Relaxed structures: Sn3Ge2Si2

In Sn3Ge2Si2, one Si atom in 8 (next to 3 Ge and 1 Si) was replaced by Al or As. All runs used one cell of 28 atoms, in which the atoms and the lattice relaxed.

Sn3Ge2Si2 (P1), relaxed in r2SCAN (our DFT code):
28
Lattice="0.0002 -8.4615 0.0006 -9.2224 -2.1152 -0.0004 -5.34 2.1162 -9.6057" pbc="T T T"
Sn -8.157 -6.345 -8.983
Sn -8.157 -2.114 -8.983
Sn -9.802 -4.229 -8.407
Sn -9.802 0.002 -8.407
Si -4.731 -4.231 -7.642
Si -4.731 0 -7.642
Sn -6.138 -6.346 -7.088
Sn -6.138 -2.115 -7.088
Ge -10.508 -8.461 -5.878
Ge -10.509 -4.231 -5.879
Sn -12.088 -6.346 -5.801
Sn -12.088 -2.115 -5.802
Ge -7.299 -6.346 -4.684
Ge -7.3 -2.115 -4.684
Si -8.607 -8.461 -4.358
Si -8.607 -4.23 -4.358
Si -4.099 -4.231 -3.501
Si -4.099 0 -3.501
Ge -5.366 -6.346 -3.127
Ge -5.367 -2.115 -3.127
Si -9.65 -8.461 -2.222
Si -9.65 -4.23 -2.222
Sn -1.941 -4.23 -2.02
Sn -1.941 0 -2.02
Sn -6.493 -6.346 -0.719
Sn -6.494 -2.115 -0.719
Ge -8.025 -8.461 -0.407
Ge -8.025 -4.23 -0.407

Sn3Ge2Si2 (P1), relaxed in GAM (VASP):
28
Lattice="0.0035 -8.6166 -0.0002 -9.4184 -2.1504 0.0155 -5.4379 2.1561 -9.7978" pbc="T T T"
Sn -8.307 -6.458 -9.177
Sn -8.309 -2.149 -9.177
Sn -9.988 -4.304 -8.559
Sn -9.99 0.004 -8.558
Si -4.828 -4.306 -7.787
Si -4.83 0.002 -7.787
Sn -6.245 -6.461 -7.243
Sn -6.247 -2.152 -7.243
Ge -10.722 -8.612 -5.972
Ge -10.724 -4.304 -5.972
Sn -12.367 -6.458 -5.89
Sn -12.369 -2.15 -5.89
Ge -7.462 -6.461 -4.763
Ge -7.464 -2.152 -4.763
Si -8.8 -8.615 -4.406
Si -8.801 -4.306 -4.405
Si -4.154 -4.306 -3.566
Si -4.155 0.002 -3.566
Ge -5.447 -6.46 -3.187
Ge -5.449 -2.152 -3.187
Si -9.845 -8.612 -2.272
Si -9.847 -4.304 -2.272
Sn -1.956 -4.308 -2.081
Sn -1.957 0 -2.081
Sn -6.626 -6.459 -0.724
Sn -6.628 -2.151 -0.724
Ge -8.205 -8.613 -0.397
Ge -8.207 -4.305 -0.397

Sn3Ge2Si2 (P1), relaxed in HSE06 (our DFT code):
28
Lattice="0.0002 -8.4522 -0.0003 -9.2183 -2.1129 -0.0062 -5.3434 2.1128 -9.593" pbc="T T T"
Sn -8.165 -6.339 -8.972
Sn -8.165 -2.113 -8.972
Sn -9.794 -4.226 -8.406
Sn -9.794 0 -8.406
Si -4.739 -4.227 -7.627
Si -4.739 0 -7.627
Sn -6.143 -6.34 -7.089
Sn -6.143 -2.114 -7.089
Ge -10.513 -8.452 -5.882
Ge -10.513 -4.226 -5.882
Sn -12.087 -6.339 -5.803
Sn -12.087 -2.113 -5.802
Ge -7.297 -6.339 -4.686
Ge -7.297 -2.113 -4.685
Si -8.611 -8.452 -4.359
Si -8.611 -4.226 -4.359
Si -4.09 -4.226 -3.496
Si -4.09 0 -3.496
Ge -5.367 -6.339 -3.121
Ge -5.367 -2.113 -3.121
Si -9.65 -8.452 -2.222
Si -9.65 -4.226 -2.222
Sn -1.939 -4.226 -2.012
Sn -1.939 0 -2.012
Sn -6.49 -6.339 -0.715
Sn -6.49 -2.113 -0.714
Ge -8.016 -8.452 -0.411
Ge -8.016 -4.226 -0.411

Sn3Ge2Si2 (P1), relaxed in LDA (CP2K):
28
Lattice="-0.0001 -8.33 0.0009 -9.0428 -2.0826 -0.0025 -5.2381 2.0834 -9.4353" pbc="T T T"
Sn -8.008 -6.246 -8.818
Sn -8.008 -2.081 -8.818
Sn -9.602 -4.164 -8.274
Sn -9.602 0.001 -8.274
Si -4.647 -4.165 -7.498
Si -4.647 0 -7.498
Sn -6.028 -6.247 -6.968
Sn -6.028 -2.082 -6.969
Ge -10.312 -8.33 -5.791
Ge -10.312 -4.165 -5.791
Sn -11.851 -6.247 -5.701
Sn -11.851 -2.082 -5.701
Ge -7.159 -6.247 -4.606
Ge -7.159 -2.082 -4.607
Si -8.439 -8.33 -4.286
Si -8.439 -4.165 -4.287
Si -4.015 -4.165 -3.439
Si -4.015 0 -3.44
Ge -5.264 -6.247 -3.069
Ge -5.264 -2.082 -3.069
Si -9.471 -8.329 -2.177
Si -9.471 -4.164 -2.177
Sn -1.907 -4.164 -1.969
Sn -1.907 0.001 -1.969
Sn -6.36 -6.248 -0.704
Sn -6.36 -2.083 -0.704
Ge -7.855 -8.33 -0.398
Ge -7.855 -4.165 -0.398

Al substituting for Si (next to 3 Ge and 1 Si) in Sn3Ge2Si2 (P1), 1 in 8, relaxed in r2SCAN (our DFT code):
28
Lattice="-0.0073 -8.3949 0.0099 -9.2985 -2.1068 0 -5.383 2.1054 -9.6496" pbc="T T T"
Sn -8.214 -6.333 -8.997
Sn -8.231 -2.062 -9.009
Sn -9.929 -4.199 -8.435
Sn -10.001 0.011 -8.419
Si -4.752 -4.18 -7.681
Si -4.792 -0.011 -7.69
Sn -6.182 -6.268 -7.095
Sn -6.212 -2.116 -7.111
Ge -10.637 -8.407 -5.885
Ge -10.576 -4.201 -5.89
Sn -12.21 -6.299 -5.825
Sn -12.222 -2.105 -5.849
Ge -7.342 -6.273 -4.7
Ge -7.343 -2.127 -4.707
Al -8.656 -8.394 -4.363
Si -8.622 -4.198 -4.39
Si -4.084 -4.196 -3.485
Si -4.126 -0.005 -3.518
Ge -5.395 -6.272 -3.164
Ge -5.397 -2.122 -3.178
Si -9.745 -8.406 -2.156
Si -9.711 -4.199 -2.25
Sn -1.946 -4.189 -1.992
Sn -1.972 -0.001 -2.01
Sn -6.544 -6.304 -0.754
Sn -6.551 -2.101 -0.777
Ge -8.107 -8.396 -0.387
Ge -8.101 -4.2 -0.415

Al substituting for Si (next to 3 Ge and 1 Si) in Sn3Ge2Si2 (P1), 1 in 8, relaxed in PBEsol (our DFT code):
28
Lattice="-0.0051 -8.3718 0.0098 -9.2768 -2.0985 -0.0006 -5.3718 2.1009 -9.6082" pbc="T T T"
Sn -8.189 -6.319 -8.964
Sn -8.216 -2.046 -8.975
Sn -9.903 -4.189 -8.396
Sn -9.988 0.015 -8.37
Si -4.736 -4.165 -7.651
Si -4.783 -0.012 -7.66
Sn -6.159 -6.249 -7.063
Sn -6.196 -2.111 -7.08
Ge -10.547 -4.186 -5.851
Ge -10.611 -8.381 -5.831
Sn -12.179 -6.277 -5.802
Sn -12.193 -2.1 -5.831
Ge -7.322 -6.252 -4.679
Ge -7.326 -2.12 -4.685
Si -8.592 -4.185 -4.368
Al -8.618 -8.369 -4.337
Si -4.077 -4.182 -3.474
Si -4.126 -0.005 -3.511
Ge -5.38 -2.116 -3.162
Ge -5.376 -6.253 -3.149
Si -9.731 -8.381 -2.152
Si -9.692 -4.183 -2.247
Sn -1.942 -4.174 -1.996
Sn -1.974 -0.003 -2.02
Sn -6.539 -2.093 -0.772
Sn -6.53 -6.284 -0.749
Ge -8.09 -8.372 -0.392
Ge -8.087 -4.187 -0.417

Al substituting for Si (next to 3 Ge and 1 Si) in Sn3Ge2Si2 (P1), 1 in 8, relaxed in GAM (VASP):
28
Lattice="-0.0087 -8.5715 -0.0013 -9.4925 -2.1524 0.0159 -5.4753 2.1357 -9.8373" pbc="T T T"
Sn -8.366 -6.478 -9.202
Sn -8.374 -2.121 -9.205
Sn -10.107 -4.298 -8.589
Sn -10.177 -0.006 -8.571
Si -4.858 -4.28 -7.831
Si -4.895 -0.019 -7.836
Sn -6.288 -6.411 -7.255
Sn -6.309 -2.169 -7.261
Ge -10.858 -8.591 -5.997
Ge -10.794 -4.298 -5.989
Sn -12.493 -6.443 -5.921
Sn -12.503 -2.152 -5.94
Ge -7.501 -6.405 -4.789
Ge -7.503 -2.186 -4.792
Al -8.851 -8.577 -4.398
Si -8.816 -4.293 -4.442
Si -4.138 -4.289 -3.558
Si -4.178 -0.01 -3.584
Ge -5.473 -6.407 -3.231
Ge -5.475 -2.173 -3.238
Si -9.905 -4.296 -2.305
Si -9.948 -8.588 -2.193
Sn -1.957 -4.281 -2.06
Sn -1.978 -0.008 -2.073
Sn -6.68 -6.439 -0.762
Sn -6.685 -2.149 -0.781
Ge -8.287 -8.577 -0.379
Ge -8.28 -4.291 -0.409

Al substituting for Si (next to 3 Ge and 1 Si) in Sn3Ge2Si2 (P1), 1 in 8, relaxed in HSE06 (our DFT code):
28
Lattice="-0.003 -8.3918 -0.0055 -9.2994 -2.1012 -0.0019 -5.3831 2.0896 -9.6373" pbc="T T T"
Sn -8.207 -6.341 -9.002
Sn -8.23 -2.07 -9.005
Sn -9.926 -4.212 -8.437
Sn -10.001 -0.002 -8.415
Si -4.756 -4.186 -7.679
Si -4.797 -0.02 -7.68
Sn -6.179 -6.276 -7.102
Sn -6.211 -2.125 -7.111
Ge -10.641 -8.401 -5.897
Ge -10.581 -4.2 -5.894
Sn -12.215 -6.298 -5.83
Sn -12.226 -2.106 -5.848
Ge -7.338 -6.273 -4.708
Ge -7.341 -2.129 -4.709
Al -8.656 -8.398 -4.371
Si -8.625 -4.201 -4.393
Si -4.075 -4.196 -3.488
Si -4.118 -0.008 -3.513
Ge -5.389 -6.274 -3.17
Ge -5.393 -2.126 -3.176
Si -9.711 -4.2 -2.251
Si -9.746 -8.403 -2.166
Sn -1.942 -4.195 -1.994
Sn -1.967 -0.009 -2.007
Sn -6.54 -6.302 -0.761
Sn -6.55 -2.098 -0.779
Ge -8.099 -8.395 -0.4
Ge -8.094 -4.2 -0.419

Al substituting for Si (next to 3 Ge and 1 Si) in Sn3Ge2Si2 (P1), 1 in 8, relaxed in LDA (CP2K):
28
Lattice="-0.0051 -8.2638 0.0089 -9.1388 -2.0716 -0.0021 -5.2933 2.0729 -9.4824" pbc="T T T"
Sn -8.08 -6.228 -8.838
Sn -8.098 -2.027 -8.847
Sn -9.755 -4.131 -8.305
Sn -9.824 0.013 -8.286
Si -4.674 -4.114 -7.543
Si -4.718 -0.011 -7.549
Sn -6.084 -6.169 -6.981
Sn -6.115 -2.084 -6.996
Ge -10.455 -8.273 -5.79
Ge -10.404 -4.133 -5.803
Sn -12.014 -2.069 -5.75
Sn -12.001 -6.2 -5.726
Ge -7.214 -6.175 -4.625
Ge -7.217 -2.09 -4.63
Al -8.501 -8.262 -4.296
Si -8.476 -4.131 -4.321
Si -4.052 -0.004 -3.456
Si -4.004 -4.129 -3.422
Ge -5.301 -6.172 -3.109
Ge -5.304 -2.09 -3.122
Si -9.552 -4.131 -2.206
Si -9.585 -8.273 -2.122
Sn -1.944 -0.002 -1.962
Sn -1.916 -4.124 -1.94
Sn -6.428 -2.067 -0.761
Sn -6.424 -6.204 -0.741
Ge -7.954 -8.266 -0.385
Ge -7.949 -4.133 -0.407

As substituting for Si (next to 3 Ge and 1 Si) in Sn3Ge2Si2 (P1), 1 in 8, relaxed in r2SCAN (our DFT code):
28
Lattice="0.0057 -8.6096 -0.0002 -9.1671 -2.1461 0.0027 -5.3067 2.1559 -9.582" pbc="T T T"
Sn -8.113 -6.433 -8.96
Sn -8.112 -2.163 -8.963
Sn -9.741 -4.297 -8.393
Sn -9.704 0.005 -8.403
Si -4.689 -4.305 -7.64
Si -4.717 0.006 -7.604
Sn -6.082 -6.439 -7.079
Sn -6.08 -2.166 -7.08
Ge -10.491 -8.603 -5.895
Ge -10.447 -4.294 -5.865
Sn -12.01 -6.428 -5.769
Sn -12.02 -2.166 -5.758
Ge -7.228 -6.327 -4.667
Ge -7.226 -2.271 -4.666
As -8.493 -8.605 -4.358
Si -8.563 -4.298 -4.328
Si -4.094 -4.3 -3.487
Si -4.123 0.001 -3.486
Ge -5.301 -6.438 -3.11
Ge -5.302 -2.165 -3.105
Si -9.625 -8.609 -2.197
Si -9.605 -4.293 -2.197
Sn -1.92 -4.296 -2.028
Sn -1.946 -0.009 -2.029
Sn -6.47 -6.439 -0.726
Sn -6.46 -2.16 -0.715
Ge -7.946 -8.609 -0.425
Ge -7.978 -4.296 -0.388

As substituting for Si (next to 3 Ge and 1 Si) in Sn3Ge2Si2 (P1), 1 in 8, relaxed in PBEsol (our DFT code):
28
Lattice="0.0164 -8.5784 -0.0018 -9.1292 -2.1269 -0.0006 -5.292 2.1528 -9.5749" pbc="T T T"
Sn -8.07 -6.396 -8.972
Sn -8.069 -2.144 -8.973
Sn -9.699 -4.27 -8.378
Sn -9.665 0.013 -8.391
Si -4.666 -4.287 -7.635
Si -4.7 0.012 -7.598
Sn -6.055 -6.413 -7.072
Sn -6.053 -2.155 -7.071
Ge -10.429 -8.557 -5.88
Sn -11.955 -6.397 -5.774
Ge -10.401 -4.266 -5.848
Sn -11.969 -2.142 -5.762
Ge -7.198 -6.302 -4.665
Ge -7.195 -2.249 -4.664
As -8.434 -8.566 -4.351
Si -8.52 -4.274 -4.318
Si -4.085 -4.28 -3.502
Si -4.115 0.008 -3.496
Ge -5.28 -6.412 -3.102
Ge -5.282 -2.151 -3.095
Si -9.58 -8.563 -2.206
Si -9.57 -4.265 -2.201
Sn -1.916 -4.283 -2.052
Sn -1.943 -0.006 -2.05
Sn -6.44 -6.405 -0.718
Sn -6.434 -2.142 -0.708
Ge -7.916 -8.57 -0.428
Ge -7.952 -4.271 -0.389

As substituting for Si (next to 3 Ge and 1 Si) in Sn3Ge2Si2 (P1), 1 in 8, relaxed in GAM (VASP):
28
Lattice="0.013 -8.7254 -0.0009 -9.4348 -2.1674 0.0152 -5.4513 2.1884 -9.8261" pbc="T T T"
Sn -8.331 -6.525 -9.196
Sn -8.34 -2.177 -9.2
Sn -9.997 -4.352 -8.594
Sn -9.986 0.01 -8.601
Si -4.825 -4.353 -7.83
Si -4.858 0.004 -7.802
Sn -6.235 -6.522 -7.288
Sn -6.25 -2.194 -7.291
Ge -10.82 -8.706 -6.041
Ge -10.741 -4.343 -5.999
Sn -12.4 -6.5 -5.904
Sn -12.412 -2.19 -5.9
Ge -7.426 -6.401 -4.786
Ge -7.426 -2.307 -4.786
As -8.796 -8.716 -4.42
Si -8.827 -4.351 -4.407
Si -4.139 -4.352 -3.567
Si -4.176 0.002 -3.572
Ge -5.431 -6.519 -3.18
Ge -5.438 -2.196 -3.176
Si -9.862 -4.343 -2.265
Si -9.897 -8.713 -2.234
Sn -1.946 -4.348 -2.077
Sn -1.974 -0.013 -2.08
Sn -6.641 -6.521 -0.726
Sn -6.642 -2.175 -0.721
Ge -8.19 -8.715 -0.412
Ge -8.215 -4.346 -0.389

As substituting for Si (next to 3 Ge and 1 Si) in Sn3Ge2Si2 (P1), 1 in 8, relaxed in HSE06 (our DFT code):
28
Lattice="0.0022 -8.5807 -0.0004 -9.1897 -2.1426 -0.0044 -5.3257 2.1462 -9.5901" pbc="T T T"
Sn -8.14 -6.418 -8.974
Sn -8.138 -2.159 -8.977
Sn -9.769 -4.287 -8.408
Sn -9.735 0.001 -8.418
Si -4.712 -4.291 -7.638
Si -4.738 0.002 -7.606
Sn -6.113 -6.421 -7.094
Sn -6.112 -2.16 -7.095
Ge -10.529 -8.577 -5.909
Ge -10.482 -4.285 -5.88
Sn -12.053 -6.411 -5.782
Sn -12.059 -2.163 -5.775
Ge -7.248 -6.319 -4.677
Ge -7.243 -2.259 -4.676
As -8.532 -8.579 -4.368
Si -8.595 -4.287 -4.337
Si -4.094 -4.287 -3.487
Si -4.12 -0.001 -3.489
Ge -5.32 -6.421 -3.113
Ge -5.32 -2.158 -3.108
Si -9.65 -8.582 -2.204
Si -9.63 -4.282 -2.203
Sn -1.925 -4.281 -2.029
Sn -1.948 -0.009 -2.03
Sn -6.481 -6.422 -0.725
Sn -6.471 -2.154 -0.715
Ge -7.966 -8.582 -0.428
Ge -7.994 -4.285 -0.392

As substituting for Si (next to 3 Ge and 1 Si) in Sn3Ge2Si2 (P1), 1 in 8, relaxed in LDA (CP2K):
28
Lattice="0.0031 -8.4797 0.0001 -8.9893 -2.1164 -0.0038 -5.2096 2.1221 -9.4242" pbc="T T T"
Sn -7.969 -6.339 -8.81
Sn -7.963 -2.133 -8.813
Sn -9.551 -4.234 -8.272
Sn -9.514 0.001 -8.284
Si -4.608 -4.243 -7.503
Si -4.633 0.007 -7.471
Sn -5.979 -6.344 -6.968
Sn -5.972 -2.133 -6.969
Ge -10.297 -8.478 -5.817
Ge -10.259 -4.232 -5.788
Sn -11.778 -6.338 -5.679
Sn -11.788 -2.133 -5.669
Ge -7.094 -6.238 -4.596
Ge -7.089 -2.236 -4.597
As -8.325 -8.479 -4.3
Si -8.403 -4.234 -4.268
Si -4.016 -4.238 -3.429
Si -4.043 0.001 -3.429
Ge -5.202 -6.344 -3.058
Ge -5.199 -2.132 -3.055
Si -9.45 -8.482 -2.157
Si -9.431 -4.23 -2.161
Sn -1.889 -4.232 -1.983
Sn -1.914 -0.007 -1.983
Sn -6.341 -6.344 -0.714
Sn -6.329 -2.13 -0.706
Ge -7.783 -8.481 -0.418
Ge -7.813 -4.233 -0.386
